Orthorhombic CrAuAg from first principles

The starting structure is that of Au2Pb (Pbcn), with Pb replaced by Cr, and the Au on one of its sites replaced by Ag.

VASP relaxed the atoms and the lattice in PBE, with PBE PAW potentials (Cr_pv, Ag, Au), a 520 eV cutoff, Gaussian smearing of 0.1 eV and 3×5×3 k-points along the computed cell's own vectors. The spins are collinear and spin–orbit coupling is left out, so no moment has an orbital part. An atom's moment is the part within a sphere round it, so the atoms' moments needn't add up to the cell's. In a test, such moments on V to Ni lay typically 0.2 to 0.4 μB from measured ordered moments. In a test, a search of spin orders like the one below ended with antiparallel spins for three in four known antiferromagnets, and with parallel ones for seven in eight ferromagnets.

Computing times, on virtual CPUs of a shared server
Method | k-points | Work | Runs | Total CPU time
PBE (VASP) | 3×5×3 | 1 cell of 24 atoms, relaxed | 19 | 13 h
A total includes any relaxation, mostly from another method's geometry, and further runs for band edges, spin states, other properties or references, whose cells and meshes can differ.

The atoms moved far, or the cell changed much in shape, as it relaxed. So its bonds may not be those of the starting structure. The PBE formation energy is against the pure elements, each relaxed by the same method, and has no fitted corrections. In a test on known compounds, such values lay typically 0.05 eV per atom from measured enthalpies, and over 0.18 in one case of ten.

Property | Method and value
Net spin moment of the 24-atom cell | PBE gives 0.00 μB
Formation energy | PBE gives 0.164 eV/atom
Volume | PBE gives 17.08 Å³ per atom

In PBE the state given has antiparallel spins that cancel, and no gap or one of under 0.1 eV. Its spins started with sizes of 3 μB on Cr. The crystal was first relaxed from a start with parallel spins, and two other patterns of signs were then tried at that geometry. The lower lay 274 meV per atom of Cr below the first state, so it was relaxed in its turn and is the one given. The first had parallel spins, with a net moment of 33.21 μB for this cell. An order that wasn't tried may lie lower. The relaxation kept the symmetry of the atoms and their starting spins. Any distortions of under 0.02 Å were then averaged out. The crystal started in the space group Pbcn and ended in Cmcm. That change may belong to this one state at 0 K, and need not be seen in a sample.

As the formation energy is positive, the crystal is unstable against its elements in this method.

The crystal is orthorhombic (Cmcm). Its 24-atom cell in extended XYZ format, in Å:
24
Lattice="8.57 0 0 0 5.0238 0 0 0 9.5196" pbc="T T T"
Cr 7.183 2.512 4.76
Cr 5.672 0 0
Cr 2.898 0 4.76
Cr 1.387 2.512 0
Cr 1.387 2.512 4.76
Cr 2.898 0 0
Cr 5.672 0 4.76
Cr 7.183 2.512 0
Ag 7.122 0.819 7.14
Ag 5.733 1.693 2.38
Ag 2.837 1.693 2.38
Ag 1.448 0.819 7.14
Ag 1.448 4.205 2.38
Ag 2.837 3.331 7.14
Ag 5.733 3.331 7.14
Ag 7.122 4.205 2.38
Au 4.285 0.777 7.14
Au 0 1.735 2.38
Au 4.285 4.247 2.38
Au 0 3.289 7.14
Au 4.285 2.512 4.76
Au 0 0 0
Au 0 0 4.76
Au 4.285 2.512 0

Spin moments in μB, in the same order of atoms:
PBE: 3.58 3.58 3.58 3.58 −3.58 −3.58 −3.58 −3.58 0.00 0.00 0.00 0.00 0.00 0.00 0.00 0.00 0.00 0.00 0.00 0.00 0.00 0.00 0.00 0.00